Relaxed structures: VMoS2Se2

Biaxial strain was applied to VMoS2Se2 in the (0001) plane. Positive strain is tensile. Indices refer to the conventional cell of the ordered crystal (R3m). The atoms and the rest of the lattice relaxed, so that the only stress is the imposed one.

VMoS2Se2 (R3m), spin-polarized, relaxed in rev-vdW-DF2 (VASP):
{"group": "R3m", "cell": {"a": 3.239, "c": 37.222}, "sites": [["Mo", "3a", 0, 0, 0.4959], ["S", "3a", 0, 0, 0.1216], ["S", "3a", 0, 0, 0.7099], ["Se", "3a", 0, 0, 0.2086], ["Se", "3a", 0, 0, 0.6274], ["V", "3a", 0, 0, 0.0053]]}

VMoS2Se2 (R3m), -0.8% biaxial strain in the (0001) plane, spin-polarized, relaxed in r2SCAN+D3(BJ) (VASP):
{"group": "Cm", "cell": {"a": 5.572, "b": 3.217, "c": 12.647, "beta": 98.45}, "sites": [["Mo", "2a", 0.4961, 0, 0.4886], ["S", "2a", 0.1223, 0, 0.3671], ["S", "2a", 0.2095, 0.5, 0.1283], ["Se", "2a", 0.1278, 0.5, 0.8831], ["Se", "2a", 0.2081, 0, 0.6245], ["V", "2a", 0.0049, 0, 0.0144]]}

VMoS2Se2 (R3m), -0.8% biaxial strain in the (0001) plane, spin-polarized, relaxed in rev-vdW-DF2 (VASP):
{"group": "Cm", "cell": {"a": 5.566, "b": 3.214, "c": 12.607, "beta": 98.47}, "sites": [["Mo", "2a", 0.0044, 0.5, 0.5127], ["S", "2a", 0.2898, 0, 0.87], ["S", "2a", 0.3787, 0.5, 0.6356], ["Se", "2a", 0.2917, 0.5, 0.3744], ["Se", "2a", 0.3723, 0, 0.1174], ["V", "2a", 0.4944, 0.5, 0.9839]]}

VMoS2Se2 (R3m), -1.6% biaxial strain in the (0001) plane, spin-polarized, relaxed in r2SCAN+D3(BJ) (VASP):
{"group": "Cm", "cell": {"a": 5.527, "b": 3.191, "c": 12.696, "beta": 98.34}, "sites": [["Mo", "2a", 0.4966, 0, 0.4886], ["S", "2a", 0.1227, 0, 0.3669], ["S", "2a", 0.209, 0.5, 0.1284], ["Se", "2a", 0.1273, 0.5, 0.8831], ["Se", "2a", 0.2087, 0, 0.6247], ["V", "2a", 0.0043, 0, 0.0144]]}

VMoS2Se2 (R3m), -1.6% biaxial strain in the (0001) plane, spin-polarized, relaxed in rev-vdW-DF2 (VASP):
{"group": "Cm", "cell": {"a": 5.521, "b": 3.188, "c": 12.663, "beta": 98.35}, "sites": [["Mo", "2a", 0.4958, 0, 0.4871], ["S", "2a", 0.1214, 0, 0.3641], ["S", "2a", 0.21, 0.5, 0.1303], ["Se", "2a", 0.1276, 0.5, 0.8828], ["Se", "2a", 0.2085, 0, 0.6255], ["V", "2a", 0.0054, 0, 0.0163]]}

VMoS2Se2 (R3m), -2.4% biaxial strain in the (0001) plane, spin-polarized, relaxed in r2SCAN+D3(BJ) (VASP):
{"group": "Cm", "cell": {"a": 5.482, "b": 3.165, "c": 12.747, "beta": 98.24}, "sites": [["Mo", "2a", 0.497, 0, 0.4886], ["S", "2a", 0.1231, 0, 0.3667], ["S", "2a", 0.2087, 0.5, 0.1284], ["Se", "2a", 0.1269, 0.5, 0.8831], ["Se", "2a", 0.2091, 0, 0.6249], ["V", "2a", 0.0039, 0, 0.0144]]}

VMoS2Se2 (R3m), -2.4% biaxial strain in the (0001) plane, spin-polarized, relaxed in rev-vdW-DF2 (VASP):
{"group": "Cm", "cell": {"a": 5.476, "b": 3.162, "c": 12.715, "beta": 98.26}, "sites": [["Mo", "2a", 0.0041, 0.5, 0.5131], ["S", "2a", 0.2901, 0, 0.8694], ["S", "2a", 0.3785, 0.5, 0.6364], ["Se", "2a", 0.2912, 0.5, 0.3745], ["Se", "2a", 0.3726, 0, 0.117], ["V", "2a", 0.4948, 0.5, 0.9835]]}

VMoS2Se2 (R3m), -2.4% biaxial strain in the (0001) plane, other dimensions held, spin-polarized, relaxed in r2SCAN+D3(BJ) (VASP):
{"group": "Cm", "cell": {"a": 5.482, "b": 3.165, "c": 12.594, "beta": 98.34}, "sites": [["Mo", "2a", 0.0035, 0.5, 0.5116], ["S", "2a", 0.2904, 0, 0.8702], ["S", "2a", 0.3779, 0.5, 0.6349], ["Se", "2a", 0.2909, 0.5, 0.3737], ["Se", "2a", 0.3731, 0, 0.1181], ["V", "2a", 0.4955, 0.5, 0.9854]]}

VMoS2Se2 (R3m), -2.4% biaxial strain in the (0001) plane, other dimensions held, spin-polarized, relaxed in rev-vdW-DF2 (VASP):
{"group": "Cm", "cell": {"a": 5.476, "b": 3.162, "c": 12.546, "beta": 98.37}, "sites": [["Mo", "2a", 0.004, 0.5, 0.5128], ["S", "2a", 0.2897, 0, 0.8683], ["S", "2a", 0.3789, 0.5, 0.6376], ["Se", "2a", 0.2905, 0.5, 0.3725], ["Se", "2a", 0.3732, 0, 0.1189], ["V", "2a", 0.4949, 0.5, 0.9839]]}
